AlNb2Ru3 (P4/mmm)

This crystal was derived from TiNb2Ru3 (P4/mmm) by replacing Ti by Al.

We optimised the atoms and lattice with plane-wave r2SCAN in our DFT code, keeping the symmetry. For comparison we relaxed it with the hybrid HSE06 (our DFT code), PBEsol (our DFT code) and the machine-learned potential PET-OMat-S.

Computing times, on virtual CPUs of a shared AMD EPYC server
Method | k-points | One run
r2SCAN (our DFT code) | 13×13×4 | 52 s on 1 CPU
r2SCAN (VASP) | 13×13×4 | not given
PBEsol (our DFT code) | 13×13×4 | 31 s on 1 CPU
HSEsol (our DFT code) | 11×11×3 | 42 s on 4 CPUs
HSE06 (our DFT code) | 11×11×3 | 56 s on 4 CPUs
PET-OMat-S | n/a | under 1 s on 1 CPU
One run is the wall time to compute the 6-atom cell from scratch, at fixed geometry with those k-points, plus any analysis of its bands, orbitals and charges, which differs between methods.

HSE06 tends to make a metal's bands too wide and its moments too large, so a GGA is often nearer to measurement. The density of states is a broadened average over interpolated bands, and can be 20% or more from the value at the Fermi level itself.

The crystal is tetragonal (P4/mmm). Its primitive cell in JSON:
{"lattice_angstrom": [[3.1108, 0.0, 0.0], [0.0, 3.1108, 0.0], [0.0, 0.0, 9.2789]], "species": ["Al", "Nb", "Nb", "Ru", "Ru", "Ru"], "fractional": [[0.0, 0.0, 0.0], [0.0, 0.0, 0.3254], [0.0, 0.0, 0.6746], [0.5, 0.5, 0.5], [0.5, 0.5, 0.1599], [0.5, 0.5, 0.8401]]}

At 0 K, PBEsol finds no imaginary vibration at the zone centre.

Formation energy (eV/atom): r2SCAN gives −0.513, HSE06 gives −0.649, PBEsol gives −0.435, PET-OMat-S gives −0.425
Volume per atom (Å³): r2SCAN gives 14.96, HSE06 gives 14.76, PBEsol gives 14.73, PET-OMat-S gives 15.26
Bulk modulus (GPa): PBEsol gives 244, PET-OMat-S gives 220
Density of states at E_F (states/eV per atom): r2SCAN gives 0.76, HSE06 gives 0.42, PBEsol gives 0.83
Shear modulus (GPa): PBEsol gives 85, PET-OMat-S gives 80
Debye temperature from elasticity (K): PBEsol gives 404, PET-OMat-S gives 393
Highest phonon at Γ (cm⁻¹): PBEsol gives 349, PET-OMat-S gives 344

It has no band gap in r2SCAN, and the states at the Fermi level are mainly Nb d and Ru d. It has none in HSEsol or HSE06 either.